Relaxed structures: Pb2SSe

In Pb2SSe at 2 GPa, every Pb atom was replaced by Ge, Cd or Sn. Each began in the structure of Pb2SSe, and the atoms and the lattice relaxed at 2 GPa within its symmetry.

Pb2SSe (I41/amd), at 2 GPa, relaxed in r2SCAN (our DFT code):
{"group": "I4_1/amd", "origin": 2, "cell": {"a": 6.014, "c": 12.009}, "sites": [["Pb", "8e", 0, 0.25, 0.1192], ["S", "4a", 0, 0.25, 0.875], ["Se", "4b", 0, 0.25, 0.375]]}

Pb2SSe (I41/amd), at 2 GPa, relaxed in vdW-DF2 (VASP):
{"group": "I4_1/amd", "origin": 2, "cell": {"a": 6.21, "c": 12.399}, "sites": [["Pb", "8e", 0, 0.25, 0.1188], ["S", "4a", 0, 0.25, 0.875], ["Se", "4b", 0, 0.25, 0.375]]}

Pb2SSe (I41/amd), at 2 GPa, relaxed in LDA (GPAW):
{"group": "I4_1/amd", "origin": 2, "cell": {"a": 5.88, "c": 11.744}, "sites": [["Pb", "8e", 0, 0.25, 0.1194], ["S", "4a", 0, 0.25, 0.875], ["Se", "4b", 0, 0.25, 0.375]]}

Pb2SSe (I41/amd), at 2 GPa, relaxed in r2SCAN+SOC (our DFT code):
{"group": "I4_1/amd", "origin": 2, "cell": {"a": 6.0, "c": 11.982}, "sites": [["Pb", "8e", 0, 0.25, 0.1191], ["S", "4a", 0, 0.25, 0.875], ["Se", "4b", 0, 0.25, 0.375]]}

Pb2SSe (I41/amd), at 2 GPa, relaxed in HSE03 (our DFT code):
{"group": "I4_1/amd", "origin": 2, "cell": {"a": 6.01, "c": 12.0}, "sites": [["Pb", "8e", 0, 0.25, 0.1191], ["S", "4a", 0, 0.25, 0.875], ["Se", "4b", 0, 0.25, 0.375]]}

Pb2SSe (I41/amd), at 2 GPa, relaxed in WC (SIESTA):
{"group": "I4_1/amd", "origin": 2, "cell": {"a": 5.978, "c": 11.942}, "sites": [["Pb", "8e", 0, 0.25, 0.1191], ["S", "4a", 0, 0.25, 0.875], ["Se", "4b", 0, 0.25, 0.375]]}

Ge2SSe (I41/amd), at 2 GPa, relaxed in r2SCAN (our DFT code):
{"group": "I4_1/amd", "origin": 2, "cell": {"a": 5.463, "c": 10.9}, "sites": [["Ge", "8e", 0, 0.25, 0.1186], ["S", "4a", 0, 0.25, 0.875], ["Se", "4b", 0, 0.25, 0.375]]}

Ge2SSe (I41/amd), at 2 GPa, relaxed in PBEsol (our DFT code):
{"group": "I4_1/amd", "origin": 2, "cell": {"a": 5.409, "c": 10.795}, "sites": [["Ge", "8e", 0, 0.25, 0.1185], ["S", "4a", 0, 0.25, 0.875], ["Se", "4b", 0, 0.25, 0.375]]}

Ge2SSe (I41/amd), at 2 GPa, relaxed in vdW-DF2 (VASP):
{"group": "I4_1/amd", "origin": 2, "cell": {"a": 5.726, "c": 11.423}, "sites": [["Ge", "8e", 0, 0.25, 0.118], ["S", "4a", 0, 0.25, 0.875], ["Se", "4b", 0, 0.25, 0.375]]}

Ge2SSe (I41/amd), at 2 GPa, relaxed in r2SCAN+SOC (our DFT code):
{"group": "I4_1/amd", "origin": 2, "cell": {"a": 5.463, "c": 10.901}, "sites": [["Ge", "8e", 0, 0.25, 0.1186], ["S", "4a", 0, 0.25, 0.875], ["Se", "4b", 0, 0.25, 0.375]]}

Ge2SSe (I41/amd), at 2 GPa, relaxed in HSE06 (our DFT code):
{"group": "I4_1/amd", "origin": 2, "cell": {"a": 5.464, "c": 10.901}, "sites": [["Ge", "8e", 0, 0.25, 0.1185], ["S", "4a", 0, 0.25, 0.875], ["Se", "4b", 0, 0.25, 0.375]]}

Ge2SSe (I41/amd), at 2 GPa, relaxed in HSE03 (our DFT code):
{"group": "I4_1/amd", "origin": 2, "cell": {"a": 5.466, "c": 10.905}, "sites": [["Ge", "8e", 0, 0.25, 0.1185], ["S", "4a", 0, 0.25, 0.875], ["Se", "4b", 0, 0.25, 0.375]]}

Cd2SSe (I41/amd), at 2 GPa, relaxed in r2SCAN (our DFT code):
{"group": "I4_1/amd", "origin": 2, "cell": {"a": 5.53, "c": 11.04}, "sites": [["Cd", "8e", 0, 0.25, 0.118], ["S", "4a", 0, 0.25, 0.875], ["Se", "4b", 0, 0.25, 0.375]]}

Cd2SSe (I41/amd), at 2 GPa, relaxed in PBEsol (our DFT code):
{"group": "I4_1/amd", "origin": 2, "cell": {"a": 5.473, "c": 10.931}, "sites": [["Cd", "8e", 0, 0.25, 0.1178], ["S", "4a", 0, 0.25, 0.875], ["Se", "4b", 0, 0.25, 0.375]]}

Cd2SSe (I41/amd), at 2 GPa, relaxed in vdW-DF2 (VASP):
{"group": "I4_1/amd", "origin": 2, "cell": {"a": 5.747, "c": 11.473}, "sites": [["Cd", "8e", 0, 0.25, 0.1175], ["S", "4a", 0, 0.25, 0.875], ["Se", "4b", 0, 0.25, 0.375]]}

Cd2SSe (I41/amd), at 2 GPa, relaxed in r2SCAN+SOC (our DFT code):
{"group": "I4_1/amd", "origin": 2, "cell": {"a": 5.528, "c": 11.038}, "sites": [["Cd", "8e", 0, 0.25, 0.118], ["S", "4a", 0, 0.25, 0.875], ["Se", "4b", 0, 0.25, 0.375]]}

Cd2SSe (I41/amd), at 2 GPa, relaxed in HSE06 (our DFT code):
{"group": "I4_1/amd", "origin": 2, "cell": {"a": 5.529, "c": 11.038}, "sites": [["Cd", "8e", 0, 0.25, 0.1177], ["S", "4a", 0, 0.25, 0.875], ["Se", "4b", 0, 0.25, 0.375]]}

Cd2SSe (I41/amd), at 2 GPa, relaxed in HSE03 (our DFT code):
{"group": "I4_1/amd", "origin": 2, "cell": {"a": 5.534, "c": 11.048}, "sites": [["Cd", "8e", 0, 0.25, 0.1177], ["S", "4a", 0, 0.25, 0.875], ["Se", "4b", 0, 0.25, 0.375]]}

Sn2SSe (I41/amd), at 2 GPa, relaxed in r2SCAN (our DFT code):
{"group": "I4_1/amd", "origin": 2, "cell": {"a": 5.86, "c": 11.695}, "sites": [["S", "4a", 0, 0.25, 0.875], ["Se", "4b", 0, 0.25, 0.375], ["Sn", "8e", 0, 0.25, 0.1189]]}

Sn2SSe (I41/amd), at 2 GPa, relaxed in PBEsol (our DFT code):
{"group": "I4_1/amd", "origin": 2, "cell": {"a": 5.793, "c": 11.562}, "sites": [["S", "4a", 0, 0.25, 0.875], ["Se", "4b", 0, 0.25, 0.375], ["Sn", "8e", 0, 0.25, 0.1189]]}

Sn2SSe (I41/amd), at 2 GPa, relaxed in vdW-DF2 (VASP):
{"group": "I4_1/amd", "origin": 2, "cell": {"a": 6.092, "c": 12.157}, "sites": [["S", "4a", 0, 0.25, 0.875], ["Se", "4b", 0, 0.25, 0.375], ["Sn", "8e", 0, 0.25, 0.1185]]}

Sn2SSe (I41/amd), at 2 GPa, relaxed in LDA (GPAW):
{"group": "I4_1/amd", "origin": 2, "cell": {"a": 5.736, "c": 11.449}, "sites": [["S", "4a", 0, 0.25, 0.875], ["Se", "4b", 0, 0.25, 0.375], ["Sn", "8e", 0, 0.25, 0.119]]}

Sn2SSe (I41/amd), at 2 GPa, relaxed in HSE06 (our DFT code):
{"group": "I4_1/amd", "origin": 2, "cell": {"a": 5.858, "c": 11.69}, "sites": [["S", "4a", 0, 0.25, 0.875], ["Se", "4b", 0, 0.25, 0.375], ["Sn", "8e", 0, 0.25, 0.1189]]}

Sn2SSe (I41/amd), at 2 GPa, relaxed in HSE03 (our DFT code):
{"group": "I4_1/amd", "origin": 2, "cell": {"a": 5.86, "c": 11.693}, "sites": [["S", "4a", 0, 0.25, 0.875], ["Se", "4b", 0, 0.25, 0.375], ["Sn", "8e", 0, 0.25, 0.1189]]}

Sn2SSe (I41/amd), at 2 GPa, relaxed in WC (SIESTA):
{"group": "I4_1/amd", "origin": 2, "cell": {"a": 5.841, "c": 11.665}, "sites": [["S", "4a", 0, 0.25, 0.875], ["Se", "4b", 0, 0.25, 0.375], ["Sn", "8e", 0, 0.25, 0.1186]]}
